Monoclinic Ti3SiGe5 from first principles

This crystal was derived from TiSi2 (P6222) by replacing 83.3% of the Si by Ge in an ordered pattern.

Our DFT code relaxed the cell in r2SCAN, with our DFT code's soft PAW datasets, plane waves to 500 eV, Gaussian smearing of 0.1 eV. A copy was also relaxed with the hybrid HSE06 (our DFT code) and PBEsol (our DFT code).

Computing times, on virtual CPUs of a shared AMD EPYC server
Method | k-points | One run
r2SCAN (our DFT code) | 9×9×5 | 3.4 min on 1 CPU
r2SCAN (VASP) | 9×9×5 | not given
PBEsol (our DFT code) | 9×9×5 | 1.8 min on 1 CPU
r2SCAN-L (VASP) | 9×9×5 | not given
r2SCAN (our DFT code, second run) | 9×9×5 | 1.9 min on 1 CPU
HSE06 (our DFT code) | 9×9×5 | 97 s on 8 CPUs
HISS (our DFT code) | 9×9×5 | 1.9 min on 8 CPUs
One run is the wall time to compute the 9-atom cell from scratch, at fixed geometry with those k-points, plus any analysis of its bands, orbitals and charges, which differs between methods.

HSE06 tends to make a metal's bands too wide and its moments too large, so a GGA is often nearer to measurement. The density of states is a broadened average over interpolated bands, and can be 20% or more from the value at the Fermi level itself.

{"space_group": "C2 (No. 5)", "abc_angstrom": [4.882, 8.456, 6.752], "angles": [90, 90.05, 90], "sites": [["Ge", "4c", 0.2491, 0.0826, 0.1654], ["Ge", "2b", 0, 0.1662, 0.5], ["Ge", "4c", 0.2554, 0.4152, 0.171], ["Si", "2b", 0, 0.836, 0.5], ["Ti", "4c", 0.2483, 0.7507, 0.1689], ["Ti", "2b", 0, 0.5008, 0.5]]}

Property | Method and value
Formation energy (eV/atom) | r2SCAN gives −0.395, HSE06 gives −0.432, PBEsol gives −0.528
Volume per atom (Å³) | r2SCAN gives 15.48, HSE06 gives 15.32, PBEsol gives 15.20
Density of states within 0.4 eV of E_F (states/eV per atom) | r2SCAN gives 0.41, HSE06 gives 0.33, PBEsol gives 0.44

It has no band gap in r2SCAN, and the states at the Fermi level are mainly Ti d. It has none in HSE06 or HISS either.

At 0 K, the machine-learned potential PET-MAD-S 1.6 finds no imaginary vibration in a supercell of 72 atoms. Its r2SCAN energy of mixing from TiSi2 and TiGe2 in the P6222 structure is +12 meV/atom.